Sn7Ge5Si2 (Cm)

The starting structure is that of Ge (Fd-3m), with 1/2 of the Ge replaced by Sn and 1/7 of the Ge replaced by Si in one ordered arrangement.

How was it computed?
The geometry is from r2SCAN (VASP, 520 eV cutoff) under symmetry constraints. Values from the machine-learned potential PET-MAD-S 1.6 follow a separate relaxation.

Computing times, on virtual CPUs of a shared Intel Xeon server
Method | k-points | One run
r2SCAN (VASP) | 8×8×3 | not given
r2SCAN (GPAW) | 8×8×3 | 14 min on 8 CPUs
PET-MAD-S 1.6 | n/a | under 1 s on 1 CPU
One run is the wall time to compute the 14-atom cell from scratch, at fixed geometry with those k-points, plus any analysis of its bands, orbitals and charges, which differs between methods.

The density of states is a broadened average over interpolated bands, and can be 20% or more from the value at the Fermi level itself.

Where are the atoms?
data_Sn7Ge5Si2
_symmetry_space_group_name_H-M 'Cm'
_symmetry_Int_Tables_number 8
_cell_length_a 14.229
_cell_length_b 4.301
_cell_length_c 12.958
_cell_angle_alpha 90
_cell_angle_beta 95.94
_cell_angle_gamma 90
loop_
_atom_site_label
_atom_site_fract_x
_atom_site_fract_y
_atom_site_fract_z
Si1 0.0032 0 0.0082
Si2 0.7463 0 0.242
Ge1 0.1674 0 0.9711
Ge2 0.4729 0 0.1004
Ge3 0.5799 0 0.2658
Ge4 0.1354 0 0.5615
Ge5 0.8984 0 0.849
Sn1 0.2892 0 0.1418
Sn2 0.8523 0 0.4169
Sn3 0.0419 0 0.374
Sn4 0.316 0 0.5422
Sn5 0.4255 0 0.7363
Sn6 0.6076 0 0.6721
Sn7 0.7142 0 0.8687

What is known of its stability?
At 0 K, PET-MAD-S 1.6 finds no imaginary vibration in a supercell of 56 atoms. In r2SCAN it is unstable against its elements.

What does the calculation predict?
Property | Method and value
Formation energy (eV/atom) | r2SCAN gives 0.071, PET-MAD-S 1.6 gives 0.068
Volume per atom (Å³) | r2SCAN gives 28.17, PET-MAD-S 1.6 gives 28.33
Bulk modulus (GPa) | PET-MAD-S 1.6 gives 51
Density of states within 0.4 eV of E_F (states/eV per atom) | r2SCAN gives 0.05

It has no band gap in r2SCAN.